Crystal record: Au5Cu4Ga2 (C2/m)

The starting structure is a calculated one from the Alexandria database (agm005675158).

The geometry is from PBEsol (our DFT code, 420 eV cutoff) under symmetry constraints. Single-point runs followed with the hybrid HSE06 (our DFT code). Values from the machine-learned potential PET-OMat-S follow a separate relaxation.

Computing times, on virtual CPUs of a shared AMD EPYC server
Method | k-points | One run
PBEsol (our DFT code) | 9×9×4 | 91 s on 1 CPU
r2SCAN (VASP) | 9×9×4 | not given
HSE06 (our DFT code) | 9×9×4 | 3.8 min on 12 CPUs
PET-OMat-S | n/a | under 1 s on 1 CPU
One run is the wall time to compute the 11-atom cell from scratch, at fixed geometry with those k-points, plus any analysis of its bands, orbitals and charges, which differs between methods.

HSE06 tends to make a metal's bands too wide and its moments too large, so a GGA is often nearer to measurement. The density of states is a broadened average over interpolated bands, and can be 20% or more from the value at the Fermi level itself.

The crystal is monoclinic (C2/m). Its primitive cell in extended XYZ format, in Å:
11
Lattice="4.3821 -1.9293 0.0806 4.3821 1.9293 0.0806 -2.3678 0 9.5144" pbc="T T T"
Cu 0.858 0 2.575
Cu 5.538 0 7.101
Cu 3.48 0 1.813
Cu 2.916 0 7.863
Ga -0.699 0 6.161
Ga 7.096 0 3.515
Au 0 0 0
Au 0.277 0 8.574
Au 6.119 0 1.102
Au 1.891 0 5.366
Au 4.506 0 4.31

At 0 K, PBEsol finds no imaginary vibration at the zone centre.

Property | PBEsol | HSE06 | PET-OMat-S
Formation energy (eV/atom) | −0.097 | n/a | −0.094
Volume per atom (Å³) | 14.69 | n/a | 15.46
Bulk modulus (GPa) | 150 | n/a | 120
Density of states within 0.4 eV of E_F (states/eV per atom) | 0.29 | 0.22 | n/a
Shear modulus (GPa) | 27 | n/a | 19
Debye temperature from elasticity (K) | 192 | n/a | 162
Highest phonon at Γ (cm⁻¹) | 188 | n/a | 174

It has no band gap in PBEsol. It has none in HSE06 either.